Computed properties of BaSrAl8 (P4/mmm)

This crystal was built from BaAl4 (I4/mmm) by making a 1 + 1 superlattice of Ba and Sr (001) planes.

Structure relaxed by PBEsol in the program GPAW. Also run on that structure: r2SCAN+rVV10 (VASP). Relaxed separately: the machine-learned potential PET-OMAD-S.

Computing times, on virtual CPUs of a shared server
Method | k-points | One run
PBEsol (GPAW) | 7×7×3 | 1.7 min on 2 CPUs
r2SCAN+rVV10 (VASP) | 7×7×3 | not given
PET-OMAD-S | n/a | under 1 s on 1 CPU
One run is the wall time to compute the 10-atom cell from scratch, at fixed geometry with those k-points, plus any analysis of its bands, orbitals and charges, which differs between methods.

The density of states is a broadened average over interpolated bands, and can be 20% or more from the value at the Fermi level itself.

{"space_group": "P4/mmm (No. 123)", "abc_angstrom": [4.466, 4.466, 11.235], "angles": [90, 90, 90], "sites": [["Al", "4i", 0, 0.5, 0.2477], ["Al", "2g", 0, 0, 0.3812], ["Al", "2h", 0.5, 0.5, 0.1159], ["Sr", "1a", 0, 0, 0], ["Ba", "1d", 0.5, 0.5, 0.5]]}

Formation energy (eV/atom): PBEsol gives −0.231, PET-OMAD-S gives −0.214
Volume per atom (Å³): PBEsol gives 22.41, PET-OMAD-S gives 22.34
Bulk modulus (GPa): PET-OMAD-S gives 51
Density of states within 0.4 eV of E_F (states/eV per atom): PBEsol gives 0.28, r2SCAN+rVV10 gives 0.24

It has no band gap in PBEsol, and the states at the Fermi level are mainly Al p and Al s.

At 0 K, PET-OMAD-S finds no imaginary vibration in a supercell of 40 atoms.